Crystal record: SrCa3Ir2Rh6 (R3m)

This crystal was derived from Ca2IrRh3 (R-3m) by replacing 25% of the Ca by Sr in an ordered pattern.

Structure relaxed by r2SCAN in the program VASP. Relaxed separately: PBEsol (GPAW) and the machine-learned potential PET-OMAD-S.

Computing times, on virtual CPUs of a shared Intel Xeon server
Method | k-points | One run
r2SCAN (VASP) | 7×7×7 | not given
r2SCAN (GPAW) | 7×7×7 | 15 min on 8 CPUs
PBEsol (GPAW) | 7×7×7 | 3.8 min on 8 CPUs
PET-OMAD-S | n/a | under 1 s on 1 CPU
One run is the wall time to compute the 12-atom cell from scratch, at fixed geometry with those k-points, plus any analysis of its bands, orbitals and charges, which differs between methods.

The density of states is a broadened average over interpolated bands, and can be 20% or more from the value at the Fermi level itself.

Trigonal, R3m (No. 160, hexagonal axes), with a = 5.397 Å, c = 25.779 Å
Sr 3a (0, 0, 0.8137)
Ca 3a (0, 0, 0.3121), 3a (0, 0, 0.6874), 3a (0, 0, 0.1867)
Rh 9b (0.0081, 0.5040, 0.2525), 9b (0.1701, 0.3402, 0.0809)
Ir 3a (0, 0, 0.9999), 3a (0, 0, 0.5001)

Formation energy (eV/atom): r2SCAN gives −0.421, PBEsol gives −0.333, PET-OMAD-S gives −0.337
Volume per atom (Å³): r2SCAN gives 18.07, PBEsol gives 17.74, PET-OMAD-S gives 17.55
Bulk modulus (GPa): PET-OMAD-S gives 140
Density of states within 0.4 eV of E_F (states/eV per atom): r2SCAN gives 0.91, PBEsol gives 1.04

It has no band gap in r2SCAN, and the states at the Fermi level are mainly Rh d and Ir d.

At 0 K, PET-OMAD-S finds no imaginary vibration in a supercell of 48 atoms. Its r2SCAN energy of mixing from Ca2IrRh3 and Sr2IrRh3 in the R-3m structure is +3 meV/atom.